Relaxed structures: Cu4SnSb10

In Cu4SnSb10, every Sb atom was replaced by P, As or Bi. Each began in the structure of Cu4SnSb10, and the atoms and the lattice relaxed within its symmetry.

Cu4SnP10 (R3m), relaxed in PBE (GPAW):
{"group": "R3m", "cell": {"a": 7.347, "c": 17.963}, "sites": [["Cu", "3a", 0, 0, 0.0001], ["Cu", "9b", 0.0048, 0.5024, 0.8733], ["P", "3a", 0, 0, 0.873], ["P", "9b", 0.0046, 0.5023, 0.3762], ["P", "9b", 0.0078, 0.5039, 0.4987], ["P", "9b", 0.1715, 0.3431, 0.333], ["Sn", "3a", 0, 0, 0.4278]]}

Cu4SnBi10 (R3m), held on the lattice of Cu4SnSb10, relaxed in PBE (GPAW):
{"group": "R3m", "cell": {"a": 8.847, "c": 21.831}, "sites": [["Bi", "3a", 0, 0, 0.8717], ["Bi", "9b", 0.0443, 0.5221, 0.989], ["Bi", "9b", 0.1807, 0.3615, 0.707], ["Bi", "9b", 0.1994, 0.3988, 0.8481], ["Cu", "3a", 0, 0, 0.9886], ["Cu", "9b", 0.1971, 0.0985, 0.5398], ["Sn", "3a", 0, 0, 0.4329]]}
